Relaxed structures: Bi5SbS4Te5

The amount of P in Bi5SbS4Te5 was varied, by putting it in place of one S atom (site 2 of 4) in cells of 45 and 15 atoms. In each cell the atoms and the lattice relaxed.

Bi5SbS4Te5 (P3m1), relaxed in rVV10 (our DFT code):
{"group": "P3m1", "cell": {"a": 4.298, "c": 29.418}, "sites": [["Bi", "1a", 0, 0, 0.9202], ["Bi", "1b", "1/3", "2/3", 0.4109], ["Bi", "1b", "1/3", "2/3", 0.6077], ["Bi", "1c", "2/3", "1/3", 0.0672], ["Bi", "1c", "2/3", "1/3", 0.2639], ["S", "1b", "1/3", "2/3", 0.218], ["S", "1c", "2/3", "1/3", 0.4563], ["S", "1c", "2/3", "1/3", 0.6672], ["S", "1c", "2/3", "1/3", 0.8746], ["Sb", "1a", 0, 0, 0.7256], ["Te", "1a", 0, 0, 0.129], ["Te", "1a", 0, 0, 0.3367], ["Te", "1a", 0, 0, 0.5457], ["Te", "1b", "1/3", "2/3", 0.7845], ["Te", "1b", "1/3", "2/3", 0.9926]]}

Bi5SbS4Te5 (P3m1), relaxed in LDA (VASP):
{"group": "P3m1", "cell": {"a": 4.179, "c": 28.357}, "sites": [["Bi", "1a", 0, 0, 0.9197], ["Bi", "1b", "1/3", "2/3", 0.4113], ["Bi", "1b", "1/3", "2/3", 0.6079], ["Bi", "1c", "2/3", "1/3", 0.0677], ["Bi", "1c", "2/3", "1/3", 0.2636], ["S", "1b", "1/3", "2/3", 0.2158], ["S", "1c", "2/3", "1/3", 0.4587], ["S", "1c", "2/3", "1/3", 0.6677], ["S", "1c", "2/3", "1/3", 0.8722], ["Sb", "1a", 0, 0, 0.7252], ["Te", "1a", 0, 0, 0.1313], ["Te", "1a", 0, 0, 0.3368], ["Te", "1a", 0, 0, 0.5441], ["Te", "1b", "1/3", "2/3", 0.7856], ["Te", "1b", "1/3", "2/3", 0.9925]]}

Bi5SbS4Te5 (P3m1), relaxed in r2SCAN+D3(BJ)-ATM (our DFT code):
{"group": "P3m1", "cell": {"a": 4.216, "c": 29.85}, "sites": [["Bi", "1a", 0, 0, 0.9222], ["Bi", "1b", "1/3", "2/3", 0.4088], ["Bi", "1b", "1/3", "2/3", 0.6098], ["Bi", "1c", "2/3", "1/3", 0.0648], ["Bi", "1c", "2/3", "1/3", 0.2658], ["S", "1b", "1/3", "2/3", 0.2215], ["S", "1c", "2/3", "1/3", 0.4525], ["S", "1c", "2/3", "1/3", 0.6678], ["S", "1c", "2/3", "1/3", 0.8783], ["Sb", "1a", 0, 0, 0.7237], ["Te", "1a", 0, 0, 0.1248], ["Te", "1a", 0, 0, 0.3367], ["Te", "1a", 0, 0, 0.5496], ["Te", "1b", "1/3", "2/3", 0.7809], ["Te", "1b", "1/3", "2/3", 0.9928]]}

Bi5SbS4Te5 (P3m1), relaxed in HSE06+D3(BJ) (our DFT code):
{"group": "P3m1", "cell": {"a": 4.148, "c": 28.609}, "sites": [["Bi", "1a", 0, 0, 0.9207], ["Bi", "1b", "1/3", "2/3", 0.4106], ["Bi", "1b", "1/3", "2/3", 0.6083], ["Bi", "1c", "2/3", "1/3", 0.0669], ["Bi", "1c", "2/3", "1/3", 0.264], ["S", "1b", "1/3", "2/3", 0.2175], ["S", "1c", "2/3", "1/3", 0.4563], ["S", "1c", "2/3", "1/3", 0.6677], ["S", "1c", "2/3", "1/3", 0.8746], ["Sb", "1a", 0, 0, 0.7248], ["Te", "1a", 0, 0, 0.1292], ["Te", "1a", 0, 0, 0.3366], ["Te", "1a", 0, 0, 0.5458], ["Te", "1b", "1/3", "2/3", 0.7839], ["Te", "1b", "1/3", "2/3", 0.9929]]}

P substituting for S (site 2 of 4) in Bi5SbS4Te5 (P3m1), 8.33% P, relaxed in r2SCAN+D3(BJ) (our DFT code):
{"group": "P31m", "cell": {"a": 7.275, "c": 29.456}, "sites": [["Bi", "1a", 0, 0, 0.0668], ["Bi", "1a", 0, 0, 0.2671], ["Bi", "2b", "1/3", "2/3", 0.0671], ["Bi", "2b", "1/3", "2/3", 0.2648], ["Bi", "3c", 0, 0.3332, 0.9219], ["Bi", "3c", 0, 0.6667, 0.6075], ["Bi", "3c", 0, 0.6787, 0.4112], ["P", "1a", 0, 0, 0.4599], ["S", "1a", 0, 0, 0.6672], ["S", "1a", 0, 0, 0.8764], ["S", "2b", "1/3", "2/3", 0.4546], ["S", "2b", "1/3", "2/3", 0.6675], ["S", "2b", "1/3", "2/3", 0.8765], ["S", "3c", 0, 0.6623, 0.2189], ["Sb", "3c", 0, 0.3334, 0.7237], ["Te", "3c", 0, 0.3307, 0.3354], ["Te", "3c", 0, 0.3327, 0.1276], ["Te", "3c", 0, 0.3327, 0.5467], ["Te", "3c", 0, 0.6663, 0.7817], ["Te", "3c", 0, 0.6665, 0.9925]]}

P substituting for S (site 2 of 4) in Bi5SbS4Te5 (P3m1), 8.33% P, relaxed in rVV10 (our DFT code):
{"group": "P31m", "cell": {"a": 7.426, "c": 29.4}, "sites": [["Bi", "1a", 0, 0, 0.7346], ["Bi", "1a", 0, 0, 0.9322], ["Bi", "2b", "1/3", "2/3", 0.7369], ["Bi", "2b", "1/3", "2/3", 0.9319], ["Bi", "3c", 0, 0.3223, 0.5877], ["Bi", "3c", 0, 0.3331, 0.3928], ["Bi", "3c", 0, 0.6668, 0.0798], ["P", "1a", 0, 0, 0.5382], ["S", "1a", 0, 0, 0.1264], ["S", "1a", 0, 0, 0.3327], ["S", "2b", "1/3", "2/3", 0.1263], ["S", "2b", "1/3", "2/3", 0.3323], ["S", "2b", "1/3", "2/3", 0.5435], ["S", "3c", 0, 0.3374, 0.7836], ["Sb", "3c", 0, 0.6664, 0.2741], ["Te", "3c", 0, 0.3335, 0.215], ["Te", "3c", 0, 0.3337, 0.0081], ["Te", "3c", 0, 0.6675, 0.4549], ["Te", "3c", 0, 0.6675, 0.8703], ["Te", "3c", 0, 0.6694, 0.665]]}

P substituting for S (site 2 of 4) in Bi5SbS4Te5 (P3m1), 8.33% P, relaxed in LDA (VASP):
{"group": "P31m", "cell": {"a": 7.214, "c": 28.356}, "sites": [["Bi", "1a", 0, 0, 0.0684], ["Bi", "1a", 0, 0, 0.2649], ["Bi", "2b", "1/3", "2/3", 0.0686], ["Bi", "2b", "1/3", "2/3", 0.2634], ["Bi", "3c", 0, 0.3331, 0.9196], ["Bi", "3c", 0, 0.6663, 0.607], ["Bi", "3c", 0, 0.6779, 0.4131], ["P", "1a", 0, 0, 0.4654], ["S", "1a", 0, 0, 0.6673], ["S", "1a", 0, 0, 0.8712], ["S", "2b", "1/3", "2/3", 0.4588], ["S", "2b", "1/3", "2/3", 0.6678], ["S", "2b", "1/3", "2/3", 0.8713], ["S", "3c", 0, 0.664, 0.2145], ["Sb", "3c", 0, 0.3333, 0.7251], ["Te", "3c", 0, 0.3315, 0.543], ["Te", "3c", 0, 0.3321, 0.3356], ["Te", "3c", 0, 0.3326, 0.1322], ["Te", "3c", 0, 0.6663, 0.9919], ["Te", "3c", 0, 0.6665, 0.7857]]}

P substituting for S (site 2 of 4) in Bi5SbS4Te5 (P3m1), 8.33% P, relaxed in r2SCAN+D3(BJ)-ATM (our DFT code):
{"group": "P31m", "cell": {"a": 7.285, "c": 29.577}, "sites": [["Bi", "1a", 0, 0, 0.0666], ["Bi", "1a", 0, 0, 0.2674], ["Bi", "2b", "1/3", "2/3", 0.0669], ["Bi", "2b", "1/3", "2/3", 0.265], ["Bi", "3c", 0, 0.3333, 0.9222], ["Bi", "3c", 0, 0.6667, 0.6076], ["Bi", "3c", 0, 0.6786, 0.4111], ["P", "1a", 0, 0, 0.4595], ["S", "1a", 0, 0, 0.667], ["S", "1a", 0, 0, 0.8769], ["S", "2b", "1/3", "2/3", 0.4543], ["S", "2b", "1/3", "2/3", 0.6674], ["S", "2b", "1/3", "2/3", 0.877], ["S", "3c", 0, 0.6622, 0.2195], ["Sb", "3c", 0, 0.3333, 0.7234], ["Te", "3c", 0, 0.3306, 0.3355], ["Te", "3c", 0, 0.3327, 0.547], ["Te", "3c", 0, 0.3327, 0.1272], ["Te", "3c", 0, 0.6663, 0.7812], ["Te", "3c", 0, 0.6666, 0.9926]]}

P substituting for S (site 2 of 4) in Bi5SbS4Te5 (P3m1), 8.33% P, relaxed in HSE06+D3(BJ) (our DFT code):
{"group": "P31m", "cell": {"a": 7.154, "c": 28.524}, "sites": [["Bi", "1a", 0, 0, 0.0681], ["Bi", "1a", 0, 0, 0.2659], ["Bi", "2b", "1/3", "2/3", 0.0684], ["Bi", "2b", "1/3", "2/3", 0.2636], ["Bi", "3c", 0, 0.3331, 0.9205], ["Bi", "3c", 0, 0.6667, 0.6067], ["Bi", "3c", 0, 0.679, 0.4127], ["P", "1a", 0, 0, 0.4637], ["S", "1a", 0, 0, 0.6672], ["S", "1a", 0, 0, 0.873], ["S", "2b", "1/3", "2/3", 0.4574], ["S", "2b", "1/3", "2/3", 0.6677], ["S", "2b", "1/3", "2/3", 0.8733], ["S", "3c", 0, 0.6633, 0.2159], ["Sb", "3c", 0, 0.3333, 0.7247], ["Te", "3c", 0, 0.332, 0.3355], ["Te", "3c", 0, 0.3324, 0.5439], ["Te", "3c", 0, 0.3327, 0.1308], ["Te", "3c", 0, 0.6662, 0.7843], ["Te", "3c", 0, 0.6664, 0.9923]]}

P substituting for S (site 2 of 4) in Bi5SbS4Te5 (P3m1), 25% P, relaxed in r2SCAN+D3(BJ) (our DFT code):
15
Lattice="4.1833 0 0 -2.0917 3.6229 0 0 0 29.2772" pbc="T T T"
Bi 0 2.415 2.007
Te 2.092 1.208 3.8
S 0 0 6.35
Bi 0 2.415 7.767
Te 2.092 1.208 9.799
Bi 0 0 12.174
P 0 2.415 13.5
Te 2.092 1.208 15.893
Bi 0 0 17.725
S 0 2.415 19.478
Sb 2.092 1.208 21.163
Te 0 0 22.88
S 0 2.415 25.629
Bi 2.092 1.208 26.991
Te 0 0 29.064

P substituting for S (site 2 of 4) in Bi5SbS4Te5 (P3m1), 25% P, relaxed in rVV10 (our DFT code):
15
Lattice="4.2715 0 0 -2.1357 3.6992 0 0 0 29.3471" pbc="T T T"
Bi 0 2.466 2.04
Te 2.136 1.233 3.857
S 0 0 6.256
Bi 0 2.466 7.713
Te 2.136 1.233 9.758
Bi 0 0 12.205
P 0 2.466 13.545
Te 2.136 1.233 15.937
Bi 0 0 17.803
S 0 2.466 19.565
Sb 2.136 1.233 21.312
Te 0 0 23.054
S 0 2.466 25.615
Bi 2.136 1.233 27.012
Te 0 0 29.106

P substituting for S (site 2 of 4) in Bi5SbS4Te5 (P3m1), 25% P, relaxed in LDA (VASP):
15
Lattice="4.1418 0 0 -2.0709 3.5869 0 0 0 28.3412" pbc="T T T"
Bi 0 2.391 1.986
Te 2.071 1.196 3.799
S 0 0 6
Bi 0 2.391 7.466
Te 2.071 1.196 9.462
Bi 0 0 11.813
P 0 2.391 13.171
Te 2.071 1.196 15.304
Bi 0 0 17.171
S 0 2.391 18.896
Sb 2.071 1.196 20.55
Te 0 0 22.282
S 0 2.391 24.657
Bi 2.071 1.196 26.065
Te 0 0 28.106

P substituting for S (site 2 of 4) in Bi5SbS4Te5 (P3m1), 25% P, relaxed in r2SCAN+D3(BJ)-ATM (our DFT code):
15
Lattice="4.19 0 0 -2.095 3.6286 0 0 0 29.3799" pbc="T T T"
Bi 0 2.419 2.01
Te 2.095 1.21 3.803
S 0 0 6.385
Bi 0 2.419 7.798
Te 2.095 1.21 9.834
Bi 0 0 12.212
P 0 2.419 13.537
Te 2.095 1.21 15.957
Bi 0 0 17.788
S 0 2.419 19.542
Sb 2.095 1.21 21.229
Te 0 0 22.946
S 0 2.419 25.734
Bi 2.095 1.21 27.093
Te 0 0 29.17
